Ba5Bi2OS (P4/mmm)

Ba5Bi2OS was modelled from Ba5Bi2OTe (P4/mmm) by replacing Te by S.

Structure relaxed by HSE06 in the program VASP. Relaxed separately: r2SCAN (VASP) and the machine-learned potential SevenNet-0+D3(BJ).

Computing times, on virtual CPUs of a shared Intel Xeon server
Method | k-points | One run
HSE06 (VASP) | 3×3×1 | 5.1 min on 4 CPUs
r2SCAN (VASP) | 5×5×2 | 5.8 min on 2 CPUs
SCAN (VASP) | 5×5×2 | 2.7 min on 8 CPUs
TASK (VASP) | 5×5×2 | 7.7 min on 1 CPU
M06-SX (VASP) | 3×3×1 | 2.6 min on 4 CPUs
SevenNet-0+D3(BJ) | n/a | under 1 s on 1 CPU
One run is the wall time to compute the 9-atom cell from scratch, at fixed geometry with those k-points, plus any analysis of its bands, orbitals and charges, which differs between methods. Semilocal runs correct the energies, forces and stresses of HSE06 (VASP) for a coarse k-mesh, and a single run's time leaves them out.

A machine-learned potential finds that this structure, once disturbed, distorts and gains at least 18 meV per atom. Spin-orbit coupling is left out of the properties listed below, though the crystal holds Bi. The formation energy's elemental references include the S8 molecule. The HSE06 k-mesh is coarse, which can put its gap about 0.1 eV off.

The crystal is tetragonal (P4/mmm). Its primitive cell in fractional coordinates:
a, b, c = 5.187, 5.187, 12.473 Å; α, β, γ = 90°, 90°, 90°
O 0.5 0.5 0.5
S 0.5 0.5 0
Ba 0 0 0
Ba 0 0.5 0.5
Ba 0.5 0 0.5
Ba 0.5 0.5 0.242
Ba 0.5 0.5 0.758
Bi 0 0 0.2889
Bi 0 0 0.7111

Property | Method and value
Band gap (eV) | HSE06 gives 1.06, r2SCAN gives 0.83
Formation energy (eV/atom) | HSE06 gives −1.701, r2SCAN gives −1.806, SevenNet-0+D3(BJ) gives −1.611
Volume per atom (Å³) | HSE06 gives 37.29, r2SCAN gives 37.49, SevenNet-0+D3(BJ) gives 37.32
Bulk modulus (GPa) | HSE06 gives 36, r2SCAN gives 36, SevenNet-0+D3(BJ) gives 32

In HSE06 the gap is direct; the valence edge is mainly Bi p; the conduction edge is mainly Ba d. TASK in the program VASP disagrees on the band gap, giving 1.72 eV. PBEsol in the program VASP disagrees on the band gap, giving 0.41 eV.

At 0 K, SevenNet-0+D3(BJ) finds it unstable, with imaginary vibration at the zone centre (down to 128i cm⁻¹).